Magnetic moments of La4AgNiO8 (Cmmm)

The starting structure is that of LiLa4NiO8 (Cmmm), with Li replaced by Ag.

Method
VASP relaxed the atoms and the lattice in PBE+U, with PBE PAW potentials (O, Ni_pv, Ag, La), a 520 eV cutoff, Gaussian smearing of 0.05 eV, U = 6.2 eV on Ni d and 5×5×4 k-points along the computed cell's own vectors. r2SCAN was run once at that geometry, with no U, from the same starting spins. The spins are collinear and spin–orbit coupling is left out, so no moment has an orbital part. An atom's moment is the part within a sphere round it, so the atoms' moments needn't add up to the cell's. In a test, such moments on V to Ni lay typically 0.2 to 0.4 μB from measured ordered moments. In a test, a search of spin orders like the one below ended with antiparallel spins for three in four known antiferromagnets, and with parallel ones for seven in eight ferromagnets.

Computing times, on virtual CPUs of a shared Intel Xeon server
Method | k-points | Work | Runs | Total CPU time
PBE+U (VASP) | 5×5×4 | 1 cell of 14 atoms, relaxed | 16 | 16 h
r2SCAN (VASP) | 5×5×4 | 1 cell of 14 atoms, fixed geometry | 1 | 63 min
A total includes any relaxation, mostly from another method's geometry, and further runs for band edges, spin states, other properties or references, whose cells and meshes can differ.

A machine-learned potential finds that the relaxed structure, once disturbed, distorts and gains about 69 meV per atom or more. In a metal, r2SCAN tends to overstate moments. The PBE+U formation energy is against the pure elements, each relaxed by the same method but with no U on Ni. It includes the fitted corrections of Wang et al. (2021) that the Materials Project uses: −0.687 eV for each O and −2.541 eV for each Ni. In a test on known compounds, such values lay typically 0.05 eV per atom from measured enthalpies, and over 0.18 in one case of ten. It doesn't show whether the crystal is stable against other compounds.

Structure
The crystal is orthorhombic, Cmmm (No. 65), with a = 5.634 Å, b = 12.787 Å, c = 5.670 Å. These and the sites are of the conventional cell, and the computed one has 14 atoms.

Element | Site | Position | Spin moment in PBE+U (μB) | Spin moment in r2SCAN (μB)
O | 4j | 0, 0.1807, 1/2 | 0.03 | 0.06
O | 4i | 0, 0.3061, 0 | 0.00 | 0.01
O | 8o | 0.2446, 0, 0.2637 | −0.06 | −0.05
Ni | 2d | 0, 0, 1/2 | 1.61 | 1.34
Ag | 2b | 0, 1/2, 0 | −0.26 | −0.29
La | 4j | 0, 0.3606, 1/2 | 0.01 | 0.01
La | 4i | 0, 0.1358, 0 | 0.00 | 0.00

Results
Net spin moment of the 14-atom cell: PBE+U gives 1.19 μB, r2SCAN gives 1.00 μB
Formation energy: PBE+U gives −2.839 eV/atom
Volume: PBE+U gives 14.59 Å³ per atom

In PBE+U the state given has parallel spins, and no gap or one of under 0.1 eV. Its spins started with sizes of 1 μB on Ni. The crystal was first relaxed from a start with parallel spins, and two other patterns of signs were then tried at that geometry. The first state is the one given. The nearest other had antiparallel spins that cancel, and lay within 1 meV per atom of Ni of it, above or below. So small a difference leaves the true order open. The relaxation kept the symmetry of the atoms and their starting spins. Any distortions of under 0.02 Å were then averaged out.